Relaxed structures: Ti2Sn3Se10

In Ti2Sn3Se10, one Se atom in 20 (site 2 of 5) was replaced by Te, I or Bi. All runs used one cell of 30 atoms, in which the atoms and the lattice relaxed.

Ti2Sn3Se10 (P-1), relaxed in r2SCAN+D3(BJ):
{"group": "P-1", "cell": {"a": 3.717, "b": 9.028, "c": 11.623, "alpha": 74.63, "beta": 80.83, "gamma": 89.96}, "sites": [["Se", "2i", 0.0859, 0.5783, 0.8264], ["Se", "2i", 0.1112, 0.0222, 0.7764], ["Se", "2i", 0.2849, 0.1886, 0.4292], ["Se", "2i", 0.3211, 0.6138, 0.3596], ["Se", "2i", 0.4802, 0.786, 0.0394], ["Sn", "1e", 0.5, 0.5, 0], ["Sn", "2i", 0.302, 0.8985, 0.3974], ["Ti", "2i", 0.1071, 0.3004, 0.8013]]}

Te substituting for Se (site 2 of 5) in Ti2Sn3Se10 (P-1), 1 in 20, relaxed in rVV10:
30
Lattice="-0.0041 -7.5789 -0.003 -2.472 0.0022 8.7512 -11.8365 -1.9008 0.5743" pbc="T T T"
Se -9.303 -5.632 0.637
Se -9.303 -1.894 0.617
Sn -7.463 -7.556 1.203
Sn -7.38 -3.77 1.233
Se -5.531 -5.709 1.959
Se -5.528 -1.865 1.966
Se -11.828 -7.577 2.322
Se -11.85 -3.771 2.335
Ti -10.211 -2.032 3.102
Ti -10.197 -5.832 3.153
Te -3.356 -3.795 3.598
Se -8.509 -7.577 3.813
Se -3.221 -7.563 3.795
Se -8.495 -3.771 3.792
Sn -12.981 -7.569 4.913
Sn -13.013 -3.758 4.897
Se -11.086 -5.655 5.553
Se -5.785 -5.689 5.574
Se -11.13 -1.896 5.568
Se -5.778 -1.89 5.576
Ti -4.033 -7.573 6.204
Ti -4.134 -3.789 6.381
Se -2.419 -5.659 6.92
Se -2.421 -1.915 6.913
Se -8.84 -7.582 7.372
Se -8.787 -3.784 7.384
Sn -6.953 -5.709 8.086
Sn -6.946 -1.873 8.092
Se -5.022 -7.582 8.698
Se -5.02 -3.796 8.755

Te substituting for Se (site 2 of 5) in Ti2Sn3Se10 (P-1), 1 in 20, relaxed in r2SCAN+D3(BJ):
30
Lattice="-0.0007 -7.4264 0.0016 -2.1684 -0.0022 8.8244 -11.606 -1.8577 0.2344" pbc="T T T"
Se -9.043 -5.536 0.397
Se -9.049 -1.846 0.361
Sn -7.25 -7.402 1.018
Sn -7.216 -3.699 1.034
Se -5.42 -5.579 1.731
Se -5.433 -1.832 1.731
Se -11.575 -7.426 2.102
Se -11.598 -3.709 2.111
Ti -9.955 -2.005 2.76
Ti -9.92 -5.719 2.874
Se -8.261 -7.434 3.547
Se -8.266 -3.695 3.53
Te -3.036 -3.711 3.66
Se -2.965 -7.41 3.806
Sn -12.616 -7.412 4.649
Sn -12.645 -3.682 4.656
Se -10.793 -5.539 5.279
Se -10.854 -1.846 5.274
Se -5.478 -5.557 5.557
Se -5.471 -1.864 5.552
Ti -3.781 -7.428 6.184
Ti -3.835 -3.717 6.444
Se -2.144 -5.558 6.93
Se -2.15 -1.856 6.94
Se -8.419 -7.428 7.294
Se -8.36 -3.707 7.309
Sn -6.592 -5.594 7.999
Sn -6.587 -1.827 7.999
Se -4.765 -7.422 8.664
Se -4.757 -3.712 8.747

I substituting for Se (site 2 of 5) in Ti2Sn3Se10 (P-1), 1 in 20, relaxed in rVV10:
30
Lattice="0.0013 -7.6118 0.0012 -2.3526 -0.001 8.7618 -11.8987 -1.9007 0.3969" pbc="T T T"
Se -9.381 -5.659 0.483
Se -9.361 -1.908 0.499
Sn -7.497 -7.584 1.027
Sn -7.419 -3.788 1.119
Se -5.615 -5.759 1.84
Se -5.612 -1.833 1.829
Se -11.86 -7.599 2.266
Se -11.913 -3.784 2.277
Ti -10.287 -2.04 2.95
Ti -10.108 -5.861 3.006
I -3.217 -3.797 3.546
Se -8.49 -7.601 3.675
Se -8.524 -3.783 3.664
Se -3.021 -7.613 3.803
Sn -12.89 -7.663 4.874
Sn -12.897 -3.706 4.915
Se -11.075 -5.686 5.438
Se -5.739 -5.693 5.474
Se -10.988 -1.889 5.501
Se -5.743 -1.907 5.475
Ti -4.155 -7.616 6.07
Ti -4.028 -3.826 6.353
Se -2.393 -5.68 6.912
Se -2.408 -1.916 6.921
Se -8.731 -7.593 7.23
Se -8.69 -3.812 7.289
Sn -6.861 -5.74 8.028
Sn -6.875 -1.86 8.014
Se -4.919 -7.609 8.643
Se -4.952 -3.798 8.676

I substituting for Se (site 2 of 5) in Ti2Sn3Se10 (P-1), 1 in 20, relaxed in r2SCAN+D3(BJ):
30
Lattice="0.0004 -7.4539 -0.0017 -2.1184 0.0022 8.7962 -11.7175 -1.8626 0.1285" pbc="T T T"
Se -9.153 -5.562 0.313
Se -9.136 -1.862 0.325
Sn -7.328 -7.435 0.92
Sn -7.287 -3.717 0.963
Se -5.508 -5.615 1.665
Se -5.506 -1.826 1.659
Se -11.641 -7.439 2.078
Se -11.673 -3.716 2.077
Ti -10.054 -1.976 2.734
Ti -9.895 -5.706 2.787
Se -8.302 -7.451 3.468
Se -8.325 -3.707 3.461
I -3.031 -3.72 3.541
Se -2.817 -7.45 3.783
Sn -12.618 -7.515 4.603
Sn -12.623 -3.634 4.623
Se -10.892 -5.573 5.197
Se -10.786 -1.854 5.257
Se -5.516 -5.57 5.452
Se -5.514 -1.873 5.456
Ti -3.934 -7.439 6.075
Ti -3.843 -3.719 6.339
Se -2.197 -5.567 6.853
Se -2.199 -1.877 6.863
Se -8.413 -7.44 7.189
Se -8.37 -3.727 7.226
Sn -6.595 -5.618 7.934
Sn -6.602 -1.822 7.928
Se -4.733 -7.448 8.58
Se -4.759 -3.721 8.625
